Relaxed structures: Rb2Si2Se5

Films of Rb2Si2Se5 were cut with (010) or (100) faces. Each has the bulk's composition, and bare surfaces. Indices refer to the conventional cell of the ordered crystal (C2/c). The in-plane lattice was held at the bulk's, and all atoms relaxed.

The (010) surface of Rb2Si2Se5 (C2/c), 8.0 Å film, relaxed in PBEsol:
36
Lattice="9.2735 -0.003 0 -3.2684 15.7736 0 0 0 19.4537" pbc="T T F"
Se 6.955 -0.002 6.167
Se -0.283 3.067 6.36
Se 1.652 12.705 6.36
Si 7.958 1.545 7.526
Rb 7.222 5.771 7.452
Rb 3.42 9.998 7.452
Si 2.684 14.224 7.526
Rb 2.814 2.693 7.895
Se 0.684 7.886 7.853
Rb -1.445 13.079 7.895
Se 3.792 5.955 7.991
Se 6.85 9.814 7.991
Se 0.266 0.513 8.881
Se 6.434 2.633 8.918
Se 4.208 13.137 8.918
Se 1.103 15.259 8.881
Si 2.226 6.839 9.235
Si -0.857 8.933 9.235
Si 5.414 1.044 10.219
Si 5.228 14.725 10.219
Se 1.205 5.251 10.536
Se 0.163 10.521 10.536
Se 7.374 7.37 10.573
Se 3.268 8.399 10.573
Se 3.847 1.929 11.462
Se -2.479 13.843 11.462
Se 6.955 -0.002 11.601
Rb 4.826 5.191 11.559
Rb 5.816 10.578 11.559
Si -0.319 6.339 11.928
Si 1.687 9.434 11.928
Rb 0.417 2.113 12.002
Rb 0.951 13.66 12.002
Se 7.923 4.817 13.093
Se 2.719 10.952 13.093
Se 0.684 7.886 13.286

The (100) surface of Rb2Si2Se5 (C2/c), 7.9 Å film, relaxed in PBEsol:
36
Lattice="9.2735 0 0 0 15.9267 0 0 0 19.0896" pbc="T T F"
Se 3.841 4.068 6.836
Se 6.475 6.527 6.787
Se 1.838 9.4 6.787
Se 8.478 11.859 6.836
Se 1.192 1.606 7.054
Se 5.828 14.321 7.054
Rb 0.663 6.322 7.194
Rb 5.3 9.605 7.194
Rb 7.018 1.484 7.358
Rb 2.381 14.443 7.358
Si 5.201 5.394 8.144
Si 0.564 10.533 8.144
Si 2.58 2.782 8.261
Si 7.216 13.145 8.261
Se 6.615 4.091 9.431
Se 1.978 11.836 9.431
Se 3.95 1.408 9.545
Se 3.95 6.755 9.545
Se 8.587 9.171 9.545
Se 8.587 14.519 9.545
Se 1.285 4.091 9.659
Se 5.922 11.836 9.659
Si 5.32 2.782 10.829
Si 0.684 13.145 10.829
Si 2.699 5.394 10.946
Si 7.336 10.533 10.946
Rb 0.882 1.484 11.732
Rb 5.519 14.443 11.732
Rb 7.237 6.322 11.895
Rb 2.6 9.605 11.895
Se 6.709 1.606 12.036
Se 2.072 14.321 12.036
Se 4.059 4.068 12.253
Se 1.426 6.527 12.303
Se 6.062 9.4 12.303
Se 8.696 11.859 12.253
